Crystal record: Hf2ZrTi7Zn10 (I4mm)

Hf2ZrTi7Zn10 was derived from HfZr4Zn5 (P4/mmm) by replacing 87.5% of the Zr by Ti in an ordered pattern.

The DFT code relaxed the cell in r2SCAN, with the DFT code's soft PAW datasets, plane waves to 500 eV, Gaussian smearing of 0.1 eV. That geometry also served for the hybrid HSE06. A copy was also relaxed with PBEsol.

Computing times, on virtual CPUs of a shared AMD EPYC server
Method | k-points | One run
r2SCAN | 7×7×7 | 3 min on 2 CPUs
PBEsol | 7×7×7 | 2.7 min on 1 CPU
HSE06 | 7×7×7 | 1.9 min on 16 CPUs
One run is the wall time to compute the 20-atom cell from scratch, at fixed geometry with those k-points, plus any analysis of its bands, orbitals and charges, which differs between methods.

HSE06 tends to make a metal's bands too wide and its moments too large, so a GGA is often nearer to measurement. The density of states is a broadened average over interpolated bands, and can be 20% or more from the value at the Fermi level itself.

The crystal is tetragonal, I4mm (No. 107), with a = 4.482 Å, c = 31.884 Å. Its sites are Zn 4b (0, 1/2, 0.2460), 4b (0, 1/2, 0.0556), 4b (0, 1/2, 0.4460), 4b (0, 1/2, 0.1508), 4b (0, 1/2, 0.3516); Ti 2a (0, 0, 0.1032), 2a (0, 0, 0.6024), 2a (0, 0, 0.3977), 2a (0, 0, 0.8998), 2a (0, 0, 0.1998), 2a (0, 0, 0.6978), 2a (0, 0, 0.2989); Zr 2a (0, 0, 0.7988); Hf 2a (0, 0, 0.0012), 2a (0, 0, 0.5004).

Property | r2SCAN | HSE06 | PBEsol
Formation energy (eV/atom) | −0.236 | n/a | −0.217
Volume per atom (Å³) | 16.02 | n/a | 15.67
Bulk modulus (GPa) | n/a | n/a | 126
Density of states within 0.4 eV of E_F (states/eV per atom) | 0.58 | 0.37 | 0.66
Shear modulus (GPa) | n/a | n/a | 54

It has no band gap in r2SCAN, and the states at the Fermi level are mainly Ti d. It has none in HSE06 either.

At 0 K, the machine-learned potential PET-OMat-S finds no imaginary vibration in a supercell of 80 atoms. Its r2SCAN energy of mixing from HfZr4Zn5 and HfTi4Zn5 in the P4/mmm structure is +4 meV/atom.